Relaxed structures: NbVS3Te

In NbVS3Te, every V atom was replaced by W or Re. Each began in the structure of NbVS3Te, and the atoms and the lattice relaxed within its symmetry.

NbVS3Te (P3m1), spin-polarized, relaxed in PBE+D3(BJ) (VASP):
{"group": "P3m1", "cell": {"a": 3.321, "c": 12.117}, "sites": [["Nb", "1b", "1/3", "2/3", 0.2585], ["S", "1b", "1/3", "2/3", 0.6174], ["S", "1c", "2/3", "1/3", 0.1298], ["S", "1c", "2/3", "1/3", 0.3865], ["Te", "1b", "1/3", "2/3", 0.8828], ["V", "1c", "2/3", "1/3", 0.7249]]}

NbWS3Te (P3m1), held on the lattice of NbVS3Te, relaxed in PBE+D3(BJ) (VASP):
{"group": "P3m1", "cell": {"a": 3.321, "c": 12.117}, "sites": [["Nb", "1b", "1/3", "2/3", 0.2556], ["S", "1b", "1/3", "2/3", 0.6111], ["S", "1c", "2/3", "1/3", 0.1273], ["S", "1c", "2/3", "1/3", 0.3834], ["Te", "1b", "1/3", "2/3", 0.8912], ["W", "1c", "2/3", "1/3", 0.7313]]}
